Computed properties of HfIr8 (I4/mmm)

This crystal was modelled from TaIr8 (I4/mmm) by replacing Ta by Hf.

VASP relaxed the cell in r2SCAN, with PBE PAW potentials (Hf_pv, Ir), a 450 eV cutoff, Gaussian smearing of 0.1 eV. A copy was also relaxed with the machine-learned potential MACE-MPA-0.

Computing times, on virtual CPUs of a shared Intel Xeon server
Method | k-points | One run
r2SCAN (VASP) | 8×8×8 | not given
r2SCAN (GPAW) | 8×8×8 | 6 min on 8 CPUs
SCAN (VASP) | 8×8×8 | not given
MACE-MPA-0 | n/a | under 1 s on 1 CPU
One run is the wall time to compute the 9-atom cell from scratch, at fixed geometry with those k-points, plus any analysis of its bands, orbitals and charges, which differs between methods.

The density of states is a broadened average over interpolated bands, and can be 20% or more from the value at the Fermi level itself.

The crystal is tetragonal (I4/mmm). Its primitive cell in extended XYZ format, in Å:
9
Lattice="-4.1358 4.1358 1.9485 4.1358 -4.1358 1.9485 4.1358 4.1358 -1.9485" pbc="T T T"
Hf 0 0 0
Ir 2.739 2.739 0
Ir 1.396 1.396 1.949
Ir 1.396 -1.396 1.949
Ir -1.396 1.396 1.949
Ir 2.759 0 0
Ir 5.513 0 0
Ir 0 2.759 0
Ir 0 5.513 0

At 0 K, MACE-MPA-0 finds no imaginary vibration in a supercell of 72 atoms.

Property | r2SCAN | MACE-MPA-0
Formation energy (eV/atom) | −0.293 | −0.266
Volume per atom (Å³) | 14.81 | 14.91
Bulk modulus (GPa) | n/a | 343
Density of states at E_F (states/eV per atom) | 1.07 | n/a

It has no band gap in r2SCAN, and the states at the Fermi level are mainly Ir d. The tight-binding model GFN1-xTB disagrees on the volume per atom, giving 16.61 Å³.